Relaxed structures: Sc2TaNbO8

Hydrostatic pressure was applied to Sc2TaNbO8. The atoms and the lattice relaxed at each pressure.

Sc2TaNbO8 (Pnc2), at 4 GPa, relaxed in r2SCAN (VASP):
{"group": "Pnc2", "cell": {"a": 5.001, "b": 4.502, "c": 12.125}, "sites": [["Nb", "2a", 0, 0, 0.8285], ["O", "4c", 0.1556, 0.7492, 0.4359], ["O", "4c", 0.184, 0.7349, 0.196], ["O", "4c", 0.3165, 0.2343, 0.3033], ["O", "4c", 0.3433, 0.2488, 0.0632], ["Sc", "2a", 0, 0, 0.5722], ["Sc", "2b", 0.5, 0, 0.4295], ["Ta", "2b", 0.5, 0, 0.1729]]}

Sc2TaNbO8 (Pnc2), at 4 GPa, relaxed in PBEsol (VASP):
{"group": "Pnc2", "cell": {"a": 4.984, "b": 4.485, "c": 12.07}, "sites": [["Nb", "2a", 0, 0, 0.8281], ["O", "4c", 0.1558, 0.7498, 0.9362], ["O", "4c", 0.1833, 0.7345, 0.1965], ["O", "4c", 0.3168, 0.2342, 0.3031], ["O", "4c", 0.343, 0.2497, 0.0628], ["Sc", "2a", 0, 0, 0.5721], ["Sc", "2b", 0.5, 0, 0.4295], ["Ta", "2b", 0.5, 0, 0.1732]]}

Sc2TaNbO8 (Pnc2), at 8 GPa, relaxed in r2SCAN (VASP):
{"group": "Pnc2", "cell": {"a": 4.977, "b": 4.472, "c": 12.062}, "sites": [["Nb", "2a", 0, 0, 0.8284], ["O", "4c", 0.156, 0.7491, 0.4365], ["O", "4c", 0.1827, 0.7362, 0.1963], ["O", "4c", 0.3177, 0.2357, 0.3031], ["O", "4c", 0.3428, 0.2486, 0.0626], ["Sc", "2a", 0, 0, 0.572], ["Sc", "2b", 0.5, 0, 0.4296], ["Ta", "2b", 0.5, 0, 0.1729]]}

Sc2TaNbO8 (Pnc2), at 8 GPa, relaxed in PBEsol (VASP):
{"group": "Pnc2", "cell": {"a": 4.959, "b": 4.454, "c": 12.008}, "sites": [["Nb", "2a", 0, 0, 0.8282], ["O", "4c", 0.1562, 0.7499, 0.4369], ["O", "4c", 0.182, 0.7359, 0.1967], ["O", "4c", 0.318, 0.2359, 0.3029], ["O", "4c", 0.3425, 0.2494, 0.062], ["Sc", "2a", 0, 0, 0.572], ["Sc", "2b", 0.5, 0, 0.4295], ["Ta", "2b", 0.5, 0, 0.1731]]}

Sc2TaNbO8 (Pnc2), at 12 GPa, relaxed in r2SCAN (VASP):
{"group": "Pnc2", "cell": {"a": 4.954, "b": 4.443, "c": 12.005}, "sites": [["Nb", "2a", 0, 0, 0.8284], ["O", "4c", 0.1564, 0.7489, 0.4372], ["O", "4c", 0.1814, 0.7376, 0.1965], ["O", "4c", 0.3189, 0.2373, 0.303], ["O", "4c", 0.3424, 0.2483, 0.0619], ["Sc", "2a", 0, 0, 0.5719], ["Sc", "2b", 0.5, 0, 0.4296], ["Ta", "2b", 0.5, 0, 0.1728]]}

Sc2TaNbO8 (Pnc2), at 16 GPa, relaxed in r2SCAN (VASP):
{"group": "Pnc2", "cell": {"a": 4.931, "b": 4.417, "c": 11.952}, "sites": [["Nb", "2a", 0, 0, 0.8285], ["O", "4c", 0.1568, 0.7487, 0.4378], ["O", "4c", 0.18, 0.7391, 0.1968], ["O", "4c", 0.3202, 0.239, 0.3028], ["O", "4c", 0.342, 0.2481, 0.0613], ["Sc", "2a", 0, 0, 0.5719], ["Sc", "2b", 0.5, 0, 0.4295], ["Ta", "2b", 0.5, 0, 0.1727]]}

Sc2TaNbO8 (Pnc2), at 16 GPa, relaxed in PBEsol (VASP):
{"group": "Pnc2", "cell": {"a": 4.912, "b": 4.397, "c": 11.898}, "sites": [["Nb", "2a", 0, 0, 0.8285], ["O", "4c", 0.1571, 0.7493, 0.4384], ["O", "4c", 0.1791, 0.7393, 0.1973], ["O", "4c", 0.3206, 0.2396, 0.3025], ["O", "4c", 0.3416, 0.2488, 0.0606], ["Sc", "2a", 0, 0, 0.572], ["Sc", "2b", 0.5, 0, 0.4293], ["Ta", "2b", 0.5, 0, 0.1727]]}
